Relaxed structures: NiAu5In4

Films of NiAu5In4 were cut with (010) or (110) faces. Each has the bulk's composition, and bare surfaces. Indices refer to the conventional cell of the ordered crystal (C2/m). The in-plane lattice was held at the bulk's, and all atoms relaxed.

The (010) surface of NiAu5In4 (C2/m), 8.0 Å film, relaxed in r2SCAN:
40
Lattice="18.6981 0.1047 0 -0.7399 5.4062 0 0 0 19.0217" pbc="T T F"
In 1.681 1.474 6.295
In 16.277 4.037 6.295
In 11.354 1.963 6.546
In 6.604 3.548 6.546
Au 14.152 2.2 6.564
Au 3.806 3.311 6.564
Au 4.311 0.627 6.676
Au 13.648 4.884 6.676
Au 9.349 0.052 7.03
Ni 8.979 2.755 7.076
Ni 0 0 7.75
Au -0.37 2.703 7.751
In 16.223 1.097 8.101
In 1.735 4.414 8.101
Au 12.708 0.521 8.752
Au 5.414 2.248 8.82
Au 12.545 3.263 8.82
Au 5.25 4.99 8.752
In 8.081 1.447 9.099
In 9.878 4.064 9.099
In 0.899 1.309 9.922
In 17.06 4.202 9.922
Au 3.565 0.508 10.202
Au 14.393 5.003 10.202
Au 14.969 2.339 10.27
Au 2.989 3.172 10.27
In 11.454 1.763 10.921
In 6.504 3.748 10.921
Au 9.349 0.052 11.271
Ni 8.979 2.755 11.271
Ni 0 0 11.945
Au -0.37 2.703 11.992
Au 4.669 2.129 12.345
Au 13.29 3.382 12.345
Au 13.525 0.661 12.458
In 16.323 0.897 12.476
In 1.635 4.614 12.476
Au 4.433 4.85 12.458
In 7.298 1.281 12.727
In 10.66 4.229 12.727

The (010) surface of NiAu5In4 (C2/m), 8.0 Å film, relaxed in PBEsol:
40
Lattice="18.4356 -0.0015 0 -0.7601 5.3796 0 0 0 19.0217" pbc="T T F"
In 1.663 1.454 6.312
In 16.013 3.924 6.312
In 11.182 1.898 6.552
Au 13.94 2.085 6.579
Au 3.735 3.293 6.579
In 6.494 3.48 6.552
Au 4.276 0.622 6.672
Au 13.4 4.756 6.672
Au 9.218 -0.001 7.051
Ni 8.838 2.689 7.105
Ni 0 0 7.744
Au -0.38 2.69 7.722
In 15.979 0.982 8.127
In 1.697 4.396 8.127
Au 12.572 0.471 8.747
Au 5.104 4.907 8.747
Au 5.317 2.185 8.806
Au 12.359 3.193 8.806
In 7.959 1.367 9.123
In 9.717 4.011 9.123
In 0.879 1.322 9.899
In 16.797 4.057 9.899
Au 3.521 0.504 10.215
Au 14.154 4.874 10.215
Au 14.702 2.216 10.275
Au 2.974 3.162 10.275
In 11.294 1.706 10.895
In 6.381 3.673 10.895
Au 9.218 -0.001 11.3
Ni 8.838 2.689 11.277
Ni 0 0 11.916
Au -0.38 2.69 11.971
Au 13.333 0.602 12.443
Au 4.562 2.067 12.35
Au 13.114 3.311 12.35
Au 4.343 4.776 12.443
In 16.091 0.789 12.469
In 1.584 4.589 12.469
In 7.175 1.235 12.709
In 10.501 4.143 12.709

The (110) surface of NiAu5In4 (C2/m), 11.8 Å film, relaxed in r2SCAN:
30
Lattice="5.4565 -0.0226 0 -1.4731 9.4925 0 0 0 24.22" pbc="T T F"
In -0.162 8.416 6.811
Au 1.281 6.051 7.122
Au 3.999 5.978 7.156
In 1.046 3.192 7.558
Ni 0.051 0.832 8.127
Au 2.747 0.959 8.085
In 2.695 8.081 8.578
Au 2.669 4.724 9.384
Au -0.081 5.038 9.511
In 4.298 2.435 9.837
In 1.129 0.091 10.382
Au 1.168 7.271 10.823
Au 3.9 6.974 10.957
In 1.279 4.031 11.698
Au 2.721 1.74 12.11
Ni -0.007 1.751 12.11
In 2.69 8.941 12.522
Au 0.069 5.998 13.263
Au 2.801 5.701 13.397
In 4.314 3.389 13.838
In 1.144 1.045 14.383
Au 4.05 7.934 14.709
Au 1.3 8.248 14.836
In 1.275 4.892 15.642
Au 2.695 2.521 16.135
Ni -0.065 2.671 16.093
In 4.396 0.287 16.662
Au 2.688 6.921 17.098
Au -0.029 6.994 17.064
In 4.131 4.557 17.409

The (110) surface of NiAu5In4 (C2/m), 11.8 Å film, relaxed in PBEsol:
30
Lattice="5.433 0.0005 0 -1.4271 9.3449 0 0 0 24.22" pbc="T T F"
In -0.116 8.268 6.86
Au 1.326 5.931 7.108
Au 4.03 5.858 7.146
In 1.053 3.126 7.586
Au 2.745 0.943 8.116
Ni 0.047 0.799 8.159
In 2.73 7.931 8.611
Au 2.672 4.711 9.377
Au -0.062 4.962 9.478
In 4.277 2.422 9.857
In 1.148 0.065 10.404
Au 1.227 7.095 10.837
Au 3.941 6.854 10.973
In 1.287 3.996 11.687
Ni 0 1.725 12.11
Au 2.717 1.725 12.11
In 2.719 8.799 12.533
Au 0.065 5.941 13.247
Au 2.779 5.7 13.383
In 4.285 3.386 13.816
In 1.156 1.028 14.363
Au 4.068 7.833 14.742
Au 1.334 8.085 14.843
In 1.277 4.865 15.609
Au 2.689 2.508 16.104
Ni -0.047 2.652 16.061
In 4.381 0.324 16.634
Au -0.024 6.938 17.074
Au 2.68 6.864 17.112
In 4.122 4.527 17.36
